Relaxed structures: Hg2Zn4Se3Te3

In Hg2Zn4Se3Te3, every Zn atom was replaced by Mg or Cd. Each began in the structure of Hg2Zn4Se3Te3, and the atoms and the lattice relaxed within its symmetry.

Hg2Cd4Se3Te3 (P3m1), held on the lattice of Hg2Zn4Se3Te3, relaxed in PBEsol (VASP):
{"group": "P3m1", "cell": {"a": 4.238, "c": 21.018}, "sites": [["Cd", "1a", 0, 0, 0.8311], ["Cd", "1b", "1/3", "2/3", 0.3426], ["Cd", "1b", "1/3", "2/3", 0.6775], ["Cd", "1b", "1/3", "2/3", 0.9862], ["Hg", "1a", 0, 0, 0.1662], ["Hg", "1a", 0, 0, 0.4995], ["Se", "1a", 0, 0, 0.9522], ["Se", "1b", "1/3", "2/3", 0.4625], ["Se", "1b", "1/3", "2/3", 0.7976], ["Te", "1a", 0, 0, 0.2928], ["Te", "1a", 0, 0, 0.6276], ["Te", "1b", "1/3", "2/3", 0.1142]]}
